Magnetic moments of Sm2CoNiO6 (P21/c)

The starting structure is Materials Project mp-1219319.

VASP relaxed the atoms and the lattice in PBE+U, with PBE PAW potentials (O, Co, Ni_pv, Sm_3), a 520 eV cutoff, Gaussian smearing of 0.05 eV, U = 3.32 eV on Co d, U = 6.2 eV on Ni d and 5×4×3 k-points along the computed cell's own vectors. r2SCAN was run once at that geometry, with no U, from the same starting spins. The spins are collinear and spin–orbit coupling is left out, so no moment has an orbital part. An atom's moment is the part within a sphere round it, so the atoms' moments needn't add up to the cell's. In a test, such moments on V to Ni lay typically 0.2 to 0.4 μB from measured ordered moments. In a test, a search of spin orders like the one below ended with antiparallel spins for three in four known antiferromagnets, and with parallel ones for seven in eight ferromagnets.

Computing times, on virtual CPUs of a shared server
Method | k-points | Work | Runs | Total CPU time
PBE+U (VASP) | 5×4×3 | 1 cell of 20 atoms, relaxed | 40 | 38 h
r2SCAN (VASP) | 5×4×3 | 1 cell of 20 atoms, fixed geometry | 1 | 63 min
A total includes any relaxation, mostly from another method's geometry, and further runs for band edges, spin states, other properties or references, whose cells and meshes can differ.

The 4f electrons of Sm are frozen in the core, as in Sm³⁺, so no computed moment includes theirs. By Hund's rules the free ion has 0.71 μB, from spin and orbit together, and a crystal's field can lower that. The PBE+U formation energy is against the pure elements, each relaxed by the same method but with no U on Co or Ni. It includes the fitted corrections of Wang et al. (2021) that the Materials Project uses: −0.687 eV for each O, −1.638 eV for each Co and −2.541 eV for each Ni. In a test on known compounds, such values lay typically 0.05 eV per atom from measured enthalpies, and over 0.18 in one case of ten. It doesn't show whether the crystal is stable against other compounds.

The crystal is monoclinic (P21/c). Its 20-atom cell in fractional coordinates:
a, b, c = 5.337, 5.567, 9.29 Å; α, β, γ = 90°, 125.1°, 90°
O 0.829 0.9766 0.24
O 0.171 0.4766 0.26
O 0.171 0.0234 0.76
O 0.829 0.5234 0.74
O 0.2578 0.8054 0.0456
O 0.7422 0.3054 0.4544
O 0.3564 0.2135 0.5481
O 0.6436 0.7135 0.9519
O 0.7422 0.1946 0.9544
O 0.2578 0.6946 0.5456
O 0.6436 0.7865 0.4519
O 0.3564 0.2865 0.0481
Co 0.5 0.5 0.5
Co 0.5 0 0
Ni 0 0.5 0
Ni 0 0 0.5
Sm 0.735 0.5619 0.2506
Sm 0.265 0.0619 0.2494
Sm 0.265 0.4381 0.7494
Sm 0.735 0.9381 0.7506

Spin moments in μB, without the 4f electrons of Sm, in the same order of atoms:
PBE+U: 0.01 0.01 0.01 0.01 0.00 0.00 −0.01 −0.01 0.00 0.00 −0.01 −0.01 1.28 1.28 1.71 1.71 0.00 0.00 0.00 0.00
r2SCAN: 0.05 0.05 0.05 0.05 0.04 0.04 0.03 0.03 0.04 0.04 0.03 0.03 1.20 1.20 1.51 1.51 0.00 0.00 0.00 0.00

Net spin moment of the 20-atom cell, without the 4f electrons of Sm: PBE+U gives 6.00 μB, r2SCAN gives 6.00 μB
Formation energy: PBE+U gives −2.579 eV/atom
Volume: PBE+U gives 11.29 Å³ per atom

In PBE+U the state given has parallel spins, and a gap at the computed k-points. Its spins started with sizes of 0.6 μB on Co and 1 μB on Ni. The crystal was first relaxed from a start with parallel spins, and two other patterns of signs were then tried at that geometry. The first state is the one given. The nearest other had antiparallel spins that cancel, and lay 36 meV per atom of Co or Ni above it. An order that wasn't tried may lie lower. The same was done from high starting moments on Co and Ni, which ended 42 meV per atom higher, with up to 2.8 μB on Co or Ni. The relaxation kept the symmetry of the atoms and their starting spins. Any distortions of under 0.02 Å were then averaged out.